Relaxed structures: Sn2TiO4

In Sn2TiO4, one Sn atom in 8 was replaced by Na or Hf. All runs used one cell of 28 atoms, in which the atoms and the lattice relaxed.

Na substituting for Sn in Sn2TiO4 (P42/mbc), 1 in 8, relaxed in r2SCAN:
28
Lattice="0 0 5.9622 8.0033 -0.0877 0 -0.0807 8.7846 0" pbc="T T T"
O 3.234 0.885 0
Na 1.008 1.414 0
Sn 5.008 2.798 0
O 7.073 3.334 0
O 0.808 5.38 0
Sn 2.898 5.874 0
Sn 6.89 7.217 0
O 4.789 7.698 0
Ti 3.994 -0.039 1.473
O 5.369 1.374 1.492
Ti 0.003 4.331 1.49
O 6.615 5.796 1.486
O 2.573 7.306 1.492
O 1.262 3.002 1.559
O 3 0.797 2.981
Sn 6.822 1.36 2.981
Sn 2.732 2.955 2.981
O 6.9 3.517 2.981
O 0.947 5.262 2.981
Sn 5.201 5.769 2.981
Sn 1.103 7.364 2.981
O 4.95 7.894 2.981
O 1.262 3.002 4.404
Ti 3.994 -0.039 4.489
O 5.369 1.374 4.47
Ti 0.003 4.331 4.472
O 6.615 5.796 4.477
O 2.573 7.306 4.471

Na substituting for Sn in Sn2TiO4 (P42/mbc), 1 in 8, relaxed in PBEsol:
28
Lattice="0 0 5.9525 7.8784 -0.0794 0 -0.0702 8.7878 0" pbc="T T T"
O 3.198 0.91 0
Na 0.974 1.359 0
Sn 4.855 2.788 0
O 6.91 3.404 0
O 0.837 5.351 0
Sn 2.922 5.894 0
Sn 6.831 7.256 0
O 4.73 7.696 0
Ti 3.938 -0.031 1.482
O 5.308 1.379 1.489
Ti -0.006 4.336 1.48
O 6.567 5.847 1.504
O 2.533 7.322 1.489
O 1.186 2.941 1.561
O 2.942 0.787 2.976
Sn 6.771 1.403 2.976
Sn 2.676 2.958 2.976
O 6.746 3.567 2.976
O 0.995 5.217 2.976
Sn 5.114 5.779 2.976
Sn 1.049 7.33 2.976
O 4.905 7.922 2.976
O 1.186 2.941 4.392
O 6.567 5.847 4.449
Ti 3.938 -0.031 4.47
O 5.308 1.379 4.463
Ti -0.006 4.336 4.472
O 2.533 7.322 4.464

Na substituting for Sn in Sn2TiO4 (P42/mbc), 1 in 8, relaxed in HSE06:
28
Lattice="0 0 5.9496 7.9967 -0.0954 0 -0.0888 8.802 0" pbc="T T T"
O 3.229 0.86 0
Na 1.015 1.417 0
Sn 4.995 2.789 0
O 7.047 3.36 0
O 0.817 5.369 0
Sn 2.897 5.894 0
Sn 6.878 7.215 0
O 4.79 7.728 0
Ti 3.993 -0.045 1.47
O 5.358 1.368 1.484
Ti -0.001 4.339 1.489
O 6.605 5.801 1.483
O 2.575 7.321 1.485
O 1.242 3.013 1.559
O 3.013 0.795 2.975
Sn 6.809 1.359 2.975
Sn 2.714 2.956 2.975
O 6.896 3.522 2.975
O 0.932 5.268 2.975
Sn 5.199 5.78 2.975
Sn 1.101 7.377 2.975
O 4.927 7.901 2.975
O 1.242 3.013 4.391
Ti 3.993 -0.045 4.48
O 5.358 1.368 4.465
Ti -0.001 4.339 4.46
O 6.605 5.801 4.467
O 2.575 7.321 4.465

Hf substituting for Sn in Sn2TiO4 (P42/mbc), 1 in 8, spin-polarized, relaxed in r2SCAN:
28
Lattice="0 0 5.9482 7.9685 0.0317 0 0.0272 8.9589 0" pbc="T T T"
O 2.879 0.951 0
Hf 1.111 1.908 0
Sn 5.178 2.953 0
O 7.317 3.259 0
O 0.845 5.488 0
Sn 2.907 6.01 0
Sn 6.966 7.441 0
O 4.889 8.008 0
O 5.234 1.477 1.494
O 1.45 3.032 1.529
O 6.623 5.955 1.476
O 2.674 7.489 1.49
Ti 3.966 8.947 1.494
Ti 7.96 4.572 1.579
O 2.904 0.842 2.974
Sn 6.746 1.46 2.974
Sn 3.001 2.991 2.974
O 6.928 3.598 2.974
O 1.101 5.359 2.974
Sn 5.12 5.986 2.974
Sn 1.202 7.517 2.974
O 5.029 8.145 2.974
O 1.45 3.032 4.419
Ti 7.96 4.572 4.37
O 5.234 1.477 4.455
O 6.623 5.955 4.473
O 2.674 7.489 4.458
Ti 3.966 8.947 4.455

Hf substituting for Sn in Sn2TiO4 (P42/mbc), 1 in 8, spin-polarized, relaxed in PBEsol (doubtful):
28
Lattice="0 0 5.9172 7.7882 0.0076 0 -0.0002 8.864 0" pbc="T T T"
O 2.766 0.885 0
Hf 0.976 1.773 0
Sn 4.925 2.948 0
O 7.067 3.249 0
O 0.882 5.397 0
Sn 2.953 5.932 0
Sn 6.914 7.481 0
O 4.81 7.948 0
O 6.494 5.887 1.431
O 5.057 1.506 1.519
O 1.372 2.947 1.489
Ti 7.772 4.487 1.521
O 2.619 7.358 1.514
Ti 3.85 8.844 1.491
O 2.759 0.776 2.959
Sn 6.664 1.355 2.959
Sn 2.938 2.925 2.959
O 6.787 3.588 2.959
O 1.021 5.267 2.959
Sn 4.996 5.917 2.959
Sn 1.071 7.485 2.959
O 4.963 8.09 2.959
O 5.057 1.506 4.398
O 1.372 2.947 4.428
Ti 7.772 4.487 4.397
O 2.619 7.358 4.403
Ti 3.85 8.844 4.426
O 6.494 5.887 4.486
